Relaxed structures: In3Ga2AlN6

In In3Ga2AlN6, every N atom was replaced by P, As or Sb. Each began in the structure of In3Ga2AlN6, and the atoms and the lattice relaxed within its symmetry.

In3Ga2AlP6 (P3m1), relaxed in PBEsol (VASP):
{"group": "P3m1", "cell": {"a": 3.99, "c": 19.785}, "sites": [["Al", "1a", 0, 0, 0.8298], ["Ga", "1a", 0, 0, 0.4972], ["Ga", "1c", "2/3", "1/3", 0.3399], ["In", "1a", 0, 0, 0.1739], ["In", "1c", "2/3", "1/3", 0.6646], ["In", "1c", "2/3", "1/3", 0.9978], ["P", "1a", 0, 0, 0.3026], ["P", "1a", 0, 0, 0.6163], ["P", "1a", 0, 0, 0.9493], ["P", "1c", "2/3", "1/3", 0.1256], ["P", "1c", "2/3", "1/3", 0.4599], ["P", "1c", "2/3", "1/3", 0.7933]]}

In3Ga2AlAs6 (P3m1), relaxed in PBEsol (VASP):
{"group": "P3m1", "cell": {"a": 4.143, "c": 20.56}, "sites": [["Al", "1a", 0, 0, 0.8299], ["As", "1a", 0, 0, 0.3019], ["As", "1a", 0, 0, 0.6169], ["As", "1a", 0, 0, 0.9497], ["As", "1c", "2/3", "1/3", 0.1254], ["As", "1c", "2/3", "1/3", 0.4597], ["As", "1c", "2/3", "1/3", 0.7933], ["Ga", "1a", 0, 0, 0.4973], ["Ga", "1c", "2/3", "1/3", 0.3394], ["In", "1a", 0, 0, 0.1736], ["In", "1c", "2/3", "1/3", 0.6649], ["In", "1c", "2/3", "1/3", 0.9979]]}

In3Ga2AlSb6 (P3m1), relaxed in PBEsol (VASP):
{"group": "P3m1", "cell": {"a": 4.461, "c": 22.09}, "sites": [["Al", "1a", 0, 0, 0.8302], ["Ga", "1a", 0, 0, 0.4965], ["Ga", "1c", "2/3", "1/3", 0.3385], ["In", "1a", 0, 0, 0.1737], ["In", "1c", "2/3", "1/3", 0.6644], ["In", "1c", "2/3", "1/3", 0.999], ["Sb", "1a", 0, 0, 0.3013], ["Sb", "1a", 0, 0, 0.617], ["Sb", "1a", 0, 0, 0.9514], ["Sb", "1c", "2/3", "1/3", 0.1261], ["Sb", "1c", "2/3", "1/3", 0.4595], ["Sb", "1c", "2/3", "1/3", 0.7923]]}
